Computed properties of CuInBr4 (C2/m)

This crystal was built from CuGaBr4 (C2/m; itself made from CdCl2 by substitution) by replacing Ga by In.

VASP relaxed the cell in PBE+D3(BJ), with PBE PAW potentials (Cu, Br, In_d), a 500 eV cutoff, Gaussian smearing of 0.02 eV. That geometry also served for the hybrid HSEsol (VASP). A copy was also relaxed with the machine-learned potential MACE-MPA-0+D3(BJ).

Computing times, on virtual CPUs of a shared server
Method | k-points | One run
PBE+D3(BJ) (VASP) | 7×7×4 | 3.3 min on 1 CPU
SCAN (VASP) | 7×7×4 | 7.9 min on 6 CPUs
HSEsol (VASP) | 4×4×2 | 5.2 min on 12 CPUs
MACE-MPA-0+D3(BJ) | n/a | under 1 s on 1 CPU
One run is the wall time to compute the 6-atom cell from scratch, at fixed geometry with those k-points, plus any analysis of its bands, orbitals and charges, which differs between methods.

A machine-learned potential finds that this structure, once disturbed, distorts and gains at least 23 meV per atom. The formation energy's elemental references include the Br2 molecule.

data_CuInBr4
_symmetry_space_group_name_H-M 'C2/m'
_symmetry_Int_Tables_number 12
_cell_length_a 12.6
_cell_length_b 3.89
_cell_length_c 6.663
_cell_angle_alpha 90
_cell_angle_beta 100.15
_cell_angle_gamma 90
loop_
_atom_site_label
_atom_site_fract_x
_atom_site_fract_y
_atom_site_fract_z
Cu1 0 0 0
In1 0 0.5 0.5
Br1 0.1276 0 0.3705
Br2 0.3833 0 0.1289

In has 6 Br at 2.64 to 2.76 Å; Cu has 6 Br at 2.67 to 2.70 Å.

At 0 K, MACE-MPA-0+D3(BJ) finds a vibration that is very soft or unstable.

Property | PBE+D3(BJ) | HSEsol | MACE-MPA-0+D3(BJ)
Band gap (eV) | 0.36 | 1.69 | n/a
Formation energy (eV/atom) | −0.780 | n/a | −0.857
Volume per atom (Å³) | 26.79 | n/a | 26.51
Harmonic-mean electron mass (m_e) | 0.388 | n/a | n/a

In PBE+D3(BJ) the gap is indirect; the valence edge is mainly Cu d and Br p; the conduction edge is mainly In s and Br p.